Crystal record: Al2TeSe2 (P1)

Al2TeSe2 was derived from Ga2Se3 (Cc) by replacing 33.3% of the Se by Te in an ordered pattern, then replacing Ga by Al.

How was it computed?
Structure relaxed by HSE06 in the program VASP. Also run on that structure: MGGAC (VASP). Relaxed separately: r2SCAN (VASP) and the machine-learned potential PET-OMat-S.

Computing times, on virtual CPUs of a shared Intel Xeon server
Method | k-points | One run
HSE06 (VASP) | 3×3×3 | 4.3 min on 12 CPUs
r2SCAN (VASP) | 5×5×4 | 3.4 min on 2 CPUs
MGGAC (VASP) | 5×5×4 | 5.7 min on 1 CPU
HSE12 (VASP) | 3×3×2 | 2.4 min on 6 CPUs
PET-OMat-S | n/a | under 1 s on 1 CPU
One run is the wall time to compute the 10-atom cell from scratch, at fixed geometry with those k-points, plus any analysis of its bands, orbitals and charges, which differs between methods. Semilocal runs correct the energies, forces and stresses of HSE06 (VASP) for a coarse k-mesh, and a single run's time leaves them out.

Spin-orbit coupling is left out of the properties listed below, though the crystal holds Te. MGGAC is a meta-GGA whose exchange comes from a model hole and depends on the kinetic energy density alone. The HSE06 k-mesh is coarse, which can put its gap about 0.05 eV off.

Where are the atoms?
The crystal is triclinic (P1). Its primitive cell in POSCAR format:
Al2TeSe2
1.0
-3.6261 -6.0964 0.0222
6.9502 0.0437 0.0196
-1.019 1.9437 6.5747
Al Se Te
4 4 2
Direct
0.9321 0.0899 0.008
0.0964 0.9098 0.4929
0.7133 0.2287 0.5027
0.2077 0.7098 0.9904
0.4439 0.2669 0.6251
0.2725 0.4565 0.1292
0.0942 0.5954 0.6182
0.9402 0.7754 0.1229
0.6023 0.1245 0.1033
0.7569 0.9027 0.6122

What is known of its stability?
At 0 K, PET-OMat-S finds no imaginary vibration in a supercell of 80 atoms.

What does the calculation predict?
Property | Method and value
Band gap (eV) | HSE06 gives 2.95, r2SCAN gives 2.52, MGGAC gives 3.00
Formation energy (eV/atom) | HSE06 gives −0.839, r2SCAN gives −0.842, PET-OMat-S gives −0.700
Volume per atom (Å³) | HSE06 gives 27.81, r2SCAN gives 27.79, PET-OMat-S gives 28.56
Bulk modulus (GPa) | PET-OMat-S gives 24
Harmonic-mean electron mass (m_e) | r2SCAN gives 0.401, MGGAC gives 0.407

In HSE06 the gap is indirect; the valence edge is mainly Se p and Te p.